Relaxed structures: Mg3Ti3In2

In Mg3Ti3In2, every Mg atom was replaced by Al, Sc or Zn. Each began in the structure of Mg3Ti3In2, and the atoms and the lattice relaxed within its symmetry.

Mg3Ti3In2 (Amm2), relaxed in HSE06:
{"group": "Amm2", "cell": {"a": 4.767, "b": 6.112, "c": 10.72}, "sites": [["In", "2a", 0, 0, 0.5042], ["In", "2b", 0.5, 0, 0.822], ["Mg", "2a", 0, 0, 0.0006], ["Mg", "4e", 0.5, 0.2485, 0.5818], ["Ti", "2b", 0.5, 0, 0.3192], ["Ti", "4d", 0, 0.2243, 0.2611]]}

Sc3Ti3In2 (Amm2), spin-polarized, relaxed in HSE06 (doubtful):
{"group": "Amm2", "cell": {"a": 5.036, "b": 6.262, "c": 10.659}, "sites": [["In", "2a", 0, 0, 0.5016], ["In", "2b", 0.5, 0, 0.8342], ["Sc", "2a", 0, 0, 0.9927], ["Sc", "4e", 0.5, 0.2465, 0.5862], ["Ti", "2b", 0.5, 0, 0.3359], ["Ti", "4d", 0, 0.2305, 0.2475]]}

Al3Ti3In2 (Amm2), held on the lattice of Mg3Ti3In2, spin-polarized, relaxed in PBEsol:
{"group": "Amm2", "cell": {"a": 4.736, "b": 6.109, "c": 10.56}, "sites": [["Al", "2a", 0, 0, 0.0206], ["Al", "4e", 0.5, 0.2374, 0.5812], ["In", "2a", 0, 0, 0.5001], ["In", "2b", 0.5, 0, 0.8376], ["Ti", "2b", 0.5, 0, 0.2983], ["Ti", "4d", 0, 0.2434, 0.2564]]}

Al3Ti3In2 (Amm2), held on the lattice of Mg3Ti3In2, spin-polarized, relaxed in HSE06:
{"group": "Amm2", "cell": {"a": 4.767, "b": 6.113, "c": 10.718}, "sites": [["Al", "2a", 0, 0, 0.0211], ["Al", "4e", 0.5, 0.2367, 0.5843], ["In", "2a", 0, 0, 0.4987], ["In", "2b", 0.5, 0, 0.8393], ["Ti", "2b", 0.5, 0, 0.2989], ["Ti", "4d", 0, 0.2462, 0.2526]]}
